Computed properties of TaTi2S2Se4 (Cm)

This crystal was built from TaSn2S2Se4 (Cm; itself made from SnSe2 by substitution) by replacing Sn by Ti.

r2SCAN+D3(BJ): meta-GGA DFT, gave the structure
HSE06+D3(BJ): hybrid DFT, relaxed for itself
rVV10: plane-wave DFT, relaxed for itself

Computing times, on virtual CPUs of a shared AMD EPYC server
Method | k-points | One run
r2SCAN+D3(BJ) | 6×6×5 | 2.1 min on 1 CPU
rVV10 | 6×6×5 | 72 s on 1 CPU
r2SCAN | 6×6×5 | 79 s on 1 CPU
HSE06+D3(BJ) | 6×6×5 | 82 s on 6 CPUs
PBEsol+DMFT (w2dynamics) | 6×6×6 | not given
One run is the wall time to compute the 9-atom cell from scratch, at fixed geometry with those k-points, plus any analysis of its bands, orbitals and charges, which differs between methods. DMFT's k-points and times are for primitive cells, which can have fewer atoms, and one run covers its bands and all the iterations of its loop.

The formation energy's elemental references include the S8 molecule. HSE06+D3(BJ): In tests on layered crystals, this functional made a layer's own lattice about 1% too small, and put the layers about 3% too close. HSE06+D3(BJ) tends to make a metal's bands too wide and its moments too large, so a GGA is often nearer to measurement. The density of states is a broadened average over interpolated bands, and can be 20% or more from the value at the Fermi level itself.

Formation energy (eV/atom): r2SCAN+D3(BJ) gives −1.285, HSE06+D3(BJ) gives −1.260, rVV10 gives −1.099
Volume per atom (Å³): r2SCAN+D3(BJ) gives 21.09, HSE06+D3(BJ) gives 19.49, rVV10 gives 21.77
Bulk modulus (GPa): r2SCAN+D3(BJ) gives 41, rVV10 gives 40
Density of states at E_F (states/eV per atom): r2SCAN+D3(BJ) gives 0.42, HSE06+D3(BJ) gives 0.31, rVV10 gives 0.48

It has no band gap in r2SCAN+D3(BJ), and the states at the Fermi level are mainly Ti d and Ta d. It has none in HSE06+D3(BJ) either. Dynamical mean-field theory (PBEsol+DMFT in w2dynamics; U = 3.7 eV and J = 0.57 eV on Ti d; a static U of 3 eV on S p and 3 eV on Se p) describes the paramagnet at 600 K. Such results depend on U and J, and some true Mott insulators stay metals. The paramagnet is a Fermi liquid. It has a mass enhancement of 1.1 and no large unscreened d moment.

At 0 K, rVV10 finds no imaginary vibration at the zone centre.

data_TaTi2S2Se4
_symmetry_space_group_name_H-M 'Cm'
_symmetry_Int_Tables_number 8
_cell_length_a 6.024
_cell_length_b 10.43
_cell_length_c 6.042
_cell_angle_alpha 90
_cell_angle_beta 90.16
_cell_angle_gamma 90
loop_
_atom_site_label
_atom_site_fract_x
_atom_site_fract_y
_atom_site_fract_z
S1 0.1682 0.1675 0.2384
Se1 0.3308 0.333 0.7443
Se2 0.6651 0 0.2657
Se3 0.3365 0 0.7443
Ti1 0.498 0.1687 0.0067
Ta1 0.0043 0 0.011